Relaxed structures: KBiHf2O6

A uniaxial stress strained KBiHf2O6 along [010]. Positive strain is tensile. Indices refer to the conventional cell of the ordered crystal (Pmm2). The atoms and the rest of the lattice relaxed, so that the only stress is the imposed one.

KBiHf2O6 (Pmm2), unstable to distortion according to a learned potential, relaxed in r2SCAN (VASP):
{"group": "Pmm2", "cell": {"a": 4.081, "b": 8.276, "c": 4.143}, "sites": [["Bi", "1c", 0.5, 0, 0.2936], ["Hf", "2g", 0, 0.2574, 0.9165], ["K", "1d", 0.5, 0.5, 0.4184], ["O", "1a", 0, 0, 0.0027], ["O", "1b", 0, 0.5, 0.935], ["O", "2g", 0, 0.2425, 0.438], ["O", "2h", 0.5, 0.2161, 0.9606]]}

KBiHf2O6 (Pmm2), unstable to distortion according to a learned potential, relaxed in SCAN (VASP):
{"group": "Pmm2", "cell": {"a": 4.06, "b": 8.248, "c": 4.136}, "sites": [["Bi", "1c", 0.5, 0, 0.2948], ["Hf", "2g", 0, 0.2577, 0.9147], ["K", "1d", 0.5, 0.5, 0.4156], ["O", "1a", 0, 0, 0.0041], ["O", "1b", 0, 0.5, 0.9353], ["O", "2g", 0, 0.2426, 0.4396], ["O", "2h", 0.5, 0.2164, 0.9608]]}

KBiHf2O6 (Pmm2), unstable to distortion according to a learned potential, relaxed in RPBE (SIESTA):
{"group": "Pmm2", "cell": {"a": 4.166, "b": 8.409, "c": 4.231}, "sites": [["Bi", "1c", 0.5, 0, 0.3032], ["Hf", "2g", 0, 0.2569, 0.9144], ["K", "1d", 0.5, 0.5, 0.4167], ["O", "1a", 0, 0, 0.998], ["O", "1b", 0, 0.5, 0.9333], ["O", "2g", 0, 0.2393, 0.4404], ["O", "2h", 0.5, 0.2202, 0.9596]]}

KBiHf2O6 (Pmm2), -3% uniaxial strain along [010], relaxed in r2SCAN (VASP):
{"group": "Pmm2", "cell": {"a": 4.103, "b": 8.028, "c": 4.196}, "sites": [["Bi", "1c", 0.5, 0, 0.3006], ["Hf", "2g", 0, 0.2545, 0.9088], ["K", "1d", 0.5, 0.5, 0.4124], ["O", "1a", 0, 0, 0.0105], ["O", "1b", 0, 0.5, 0.9423], ["O", "2g", 0, 0.2404, 0.4387], ["O", "2h", 0.5, 0.2169, 0.9597]]}

KBiHf2O6 (Pmm2), -3% uniaxial strain along [010], relaxed in PBE (VASP):
{"group": "Pmm2", "cell": {"a": 4.138, "b": 8.092, "c": 4.243}, "sites": [["Bi", "1c", 0.5, 0, 0.2998], ["Hf", "2g", 0, 0.2543, 0.9081], ["K", "1d", 0.5, 0.5, 0.4104], ["O", "1a", 0, 0, 0.0103], ["O", "1b", 0, 0.5, 0.9421], ["O", "2g", 0, 0.2398, 0.4408], ["O", "2h", 0.5, 0.2177, 0.9599]]}

KBiHf2O6 (Pmm2), -3% uniaxial strain along [010], relaxed in SCAN (VASP):
{"group": "Pmm2", "cell": {"a": 4.077, "b": 8.001, "c": 4.203}, "sites": [["Bi", "1c", 0.5, 0, 0.3016], ["Hf", "2g", 0, 0.2547, 0.9046], ["K", "1d", 0.5, 0.5, 0.4096], ["O", "1a", 0, 0, 0.0139], ["O", "1b", 0, 0.5, 0.9437], ["O", "2g", 0, 0.2406, 0.4403], ["O", "2h", 0.5, 0.2171, 0.9607]]}

KBiHf2O6 (Pmm2), -1.5% uniaxial strain along [010], relaxed in r2SCAN (VASP):
{"group": "Pmm2", "cell": {"a": 4.093, "b": 8.152, "c": 4.165}, "sites": [["Bi", "1c", 0.5, 0, 0.2974], ["Hf", "2g", 0, 0.2559, 0.9132], ["K", "1d", 0.5, 0.5, 0.4159], ["O", "1a", 0, 0, 0.0057], ["O", "1b", 0, 0.5, 0.9378], ["O", "2g", 0, 0.2412, 0.4382], ["O", "2h", 0.5, 0.2166, 0.9603]]}

KBiHf2O6 (Pmm2), -1.5% uniaxial strain along [010], relaxed in PBE (VASP):
{"group": "Pmm2", "cell": {"a": 4.131, "b": 8.218, "c": 4.208}, "sites": [["Bi", "1c", 0.5, 0, 0.2965], ["Hf", "2g", 0, 0.2556, 0.9129], ["K", "1d", 0.5, 0.5, 0.4146], ["O", "1a", 0, 0, 0.0051], ["O", "1b", 0, 0.5, 0.9378], ["O", "2g", 0, 0.2408, 0.4399], ["O", "2h", 0.5, 0.2173, 0.9602]]}

KBiHf2O6 (Pmm2), -1.5% uniaxial strain along [010], relaxed in SCAN (VASP):
{"group": "Pmm2", "cell": {"a": 4.07, "b": 8.125, "c": 4.165}, "sites": [["Bi", "1c", 0.5, 0, 0.2984], ["Hf", "2g", 0, 0.2562, 0.9099], ["K", "1d", 0.5, 0.5, 0.4134], ["O", "1a", 0, 0, 0.008], ["O", "1b", 0, 0.5, 0.9391], ["O", "2g", 0, 0.2415, 0.4397], ["O", "2h", 0.5, 0.2169, 0.961]]}

KBiHf2O6 (Pmm2), +1.5% uniaxial strain along [010], relaxed in r2SCAN (VASP):
{"group": "Pmm2", "cell": {"a": 4.067, "b": 8.4, "c": 4.125}, "sites": [["Bi", "1c", 0.5, 0, 0.2896], ["Hf", "2g", 0, 0.259, 0.9191], ["K", "1d", 0.5, 0.5, 0.4202], ["O", "1a", 0, 0, 0.001], ["O", "1b", 0, 0.5, 0.9335], ["O", "2g", 0, 0.2442, 0.438], ["O", "2h", 0.5, 0.2154, 0.9607]]}

KBiHf2O6 (Pmm2), +1.5% uniaxial strain along [010], relaxed in PBE (VASP):
{"group": "Pmm2", "cell": {"a": 4.106, "b": 8.468, "c": 4.164}, "sites": [["Bi", "1c", 0.5, 0, 0.2884], ["Hf", "2g", 0, 0.2589, 0.9192], ["K", "1d", 0.5, 0.5, 0.4197], ["O", "1a", 0, 0, 0.0002], ["O", "1b", 0, 0.5, 0.9339], ["O", "2g", 0, 0.244, 0.4393], ["O", "2h", 0.5, 0.2162, 0.9604]]}

KBiHf2O6 (Pmm2), +1.5% uniaxial strain along [010], relaxed in SCAN (VASP):
{"group": "Pmm2", "cell": {"a": 4.046, "b": 8.372, "c": 4.117}, "sites": [["Bi", "1c", 0.5, 0, 0.2912], ["Hf", "2g", 0, 0.2594, 0.9174], ["K", "1d", 0.5, 0.5, 0.4174], ["O", "1a", 0, 0, 0.0022], ["O", "1b", 0, 0.5, 0.9333], ["O", "2g", 0, 0.2442, 0.4395], ["O", "2h", 0.5, 0.2156, 0.961]]}

KBiHf2O6 (Pmm2), +3% uniaxial strain along [010], relaxed in r2SCAN (VASP):
{"group": "Pmm2", "cell": {"a": 4.051, "b": 8.525, "c": 4.11}, "sites": [["Bi", "1c", 0.5, 0, 0.2854], ["Hf", "2g", 0, 0.2609, 0.9213], ["K", "1d", 0.5, 0.5, 0.4217], ["O", "1a", 0, 0, 0.9999], ["O", "1b", 0, 0.5, 0.9328], ["O", "2g", 0, 0.2463, 0.438], ["O", "2h", 0.5, 0.2146, 0.9608]]}

KBiHf2O6 (Pmm2), +3% uniaxial strain along [010], relaxed in PBE (VASP):
{"group": "Pmm2", "cell": {"a": 4.09, "b": 8.593, "c": 4.148}, "sites": [["Bi", "1c", 0.5, 0, 0.284], ["Hf", "2g", 0, 0.2608, 0.9214], ["K", "1d", 0.5, 0.5, 0.4215], ["O", "1a", 0, 0, 0.9991], ["O", "1b", 0, 0.5, 0.9333], ["O", "2g", 0, 0.2463, 0.4393], ["O", "2h", 0.5, 0.2155, 0.9604]]}

KBiHf2O6 (Pmm2), +3% uniaxial strain along [010], relaxed in SCAN (VASP):
{"group": "Pmm2", "cell": {"a": 4.031, "b": 8.496, "c": 4.101}, "sites": [["Bi", "1c", 0.5, 0, 0.2871], ["Hf", "2g", 0, 0.2613, 0.9197], ["K", "1d", 0.5, 0.5, 0.4189], ["O", "1a", 0, 0, 0.0008], ["O", "1b", 0, 0.5, 0.9324], ["O", "2g", 0, 0.2463, 0.4395], ["O", "2h", 0.5, 0.215, 0.9612]]}

KBiHf2O6 (Pmm2), +3% uniaxial strain along [010], relaxed in RPBE (SIESTA):
{"group": "Pmm2", "cell": {"a": 4.141, "b": 8.661, "c": 4.188}, "sites": [["Bi", "1c", 0.5, 0, 0.2941], ["Hf", "2g", 0, 0.2607, 0.9198], ["K", "1d", 0.5, 0.5, 0.4211], ["O", "1a", 0, 0, 0.9955], ["O", "1b", 0, 0.5, 0.9319], ["O", "2g", 0, 0.2438, 0.4397], ["O", "2h", 0.5, 0.2189, 0.9591]]}

KBiHf2O6 (Pmm2), +3% uniaxial strain along [010], other dimensions held, relaxed in r2SCAN (VASP):
{"group": "Pmm2", "cell": {"a": 4.081, "b": 8.525, "c": 4.143}, "sites": [["Bi", "1c", 0.5, 0, 0.2817], ["Hf", "2g", 0, 0.2605, 0.9203], ["K", "1d", 0.5, 0.5, 0.4208], ["O", "1a", 0, 0, 0.0011], ["O", "1b", 0, 0.5, 0.9335], ["O", "2g", 0, 0.2466, 0.4397], ["O", "2h", 0.5, 0.2151, 0.9615]]}

KBiHf2O6 (Pmm2), +3% uniaxial strain along [010], other dimensions held, relaxed in PBE (VASP):
{"group": "Pmm2", "cell": {"a": 4.119, "b": 8.593, "c": 4.183}, "sites": [["Bi", "1c", 0.5, 0, 0.2801], ["Hf", "2g", 0, 0.2605, 0.92], ["K", "1d", 0.5, 0.5, 0.4202], ["O", "1a", 0, 0, 0.0004], ["O", "1b", 0, 0.5, 0.934], ["O", "2g", 0, 0.2466, 0.4413], ["O", "2h", 0.5, 0.2161, 0.9614]]}

KBiHf2O6 (Pmm2), +3% uniaxial strain along [010], other dimensions held, relaxed in SCAN (VASP):
{"group": "Pmm2", "cell": {"a": 4.06, "b": 8.496, "c": 4.137}, "sites": [["Bi", "1c", 0.5, 0, 0.2832], ["Hf", "2g", 0, 0.2609, 0.9183], ["K", "1d", 0.5, 0.5, 0.4177], ["O", "1a", 0, 0, 0.0022], ["O", "1b", 0, 0.5, 0.933], ["O", "2g", 0, 0.2466, 0.4416], ["O", "2h", 0.5, 0.2156, 0.962]]}
